Relaxed structures: Fe3Pt

The outermost plane of Fe on both faces of a (111) film of Fe3Pt was replaced by Mn or Ru. The film has 20 atoms in its cell. They relaxed, at the in-plane lattice that an earlier step gave it.

A (111) film of Fe3Pt, about 11 Å thick, spin-polarized, relaxed in PBEsol (VASP):
20
Lattice="5.1854 0 0 -2.5927 4.4907 0 0 0 21.475" pbc="T T F"
Fe 1.318 0.761 6.495
Fe 3.867 0.761 6.495
Pt 0 2.994 6.483
Fe 2.593 2.969 6.495
Pt 0 0 8.605
Fe -1.294 2.246 8.628
Fe 1.294 2.246 8.628
Fe 0 4.489 8.628
Fe 0 1.497 10.737
Pt 2.593 1.497 10.737
Fe -1.296 3.742 10.737
Fe 1.296 3.742 10.737
Fe 1.294 0.747 12.847
Fe 3.891 0.747 12.847
Fe 2.593 2.996 12.847
Pt 0 2.994 12.869
Pt 0 0 14.992
Fe 2.593 0.025 14.98
Fe 1.318 2.233 14.98
Fe 3.867 2.233 14.98

A (111) film of Fe3Pt, about 11 Å thick, with Mn for the outermost Fe, spin-polarized, relaxed in PBEsol (VASP):
20
Lattice="5.1854 0 0 -2.5927 4.4907 0 0 0 21.5044" pbc="T T F"
Mn 1.314 0.758 6.407
Mn 3.872 0.758 6.407
Mn 2.593 2.974 6.407
Pt 0 2.994 6.473
Pt 0 0 8.602
Fe -1.294 2.247 8.642
Fe 1.294 2.247 8.642
Fe 0 4.488 8.642
Fe 0 1.497 10.752
Pt 2.593 1.497 10.752
Fe -1.296 3.742 10.752
Fe 1.296 3.742 10.752
Fe 1.294 0.747 12.863
Fe 3.891 0.747 12.863
Pt 0 2.994 12.903
Fe 2.593 2.997 12.863
Pt 0 0 15.031
Mn 2.593 0.02 15.098
Mn 1.314 2.235 15.098
Mn 3.872 2.235 15.098

A (111) film of Fe3Pt, about 11 Å thick, with Ru for the outermost Fe, spin-polarized, relaxed in PBEsol (VASP):
20
Lattice="5.1854 0 0 -2.5927 4.4907 0 0 0 21.5044" pbc="T T F"
Pt 0 2.994 6.419
Ru 1.34 0.774 6.543
Ru 3.845 0.774 6.543
Ru 2.593 2.943 6.543
Fe 2.593 0.008 8.576
Fe 1.303 2.242 8.576
Fe 3.882 2.242 8.576
Pt 0 0 8.686
Fe 0 1.497 10.752
Pt 2.593 1.497 10.752
Fe -1.296 3.742 10.752
Fe 1.296 3.742 10.752
Pt 0 2.994 12.819
Fe 1.303 0.752 12.928
Fe 3.882 0.752 12.928
Fe 2.593 2.986 12.928
Ru 2.593 0.051 14.961
Ru 1.34 2.22 14.961
Ru 3.845 2.22 14.961
Pt 0 0 15.085
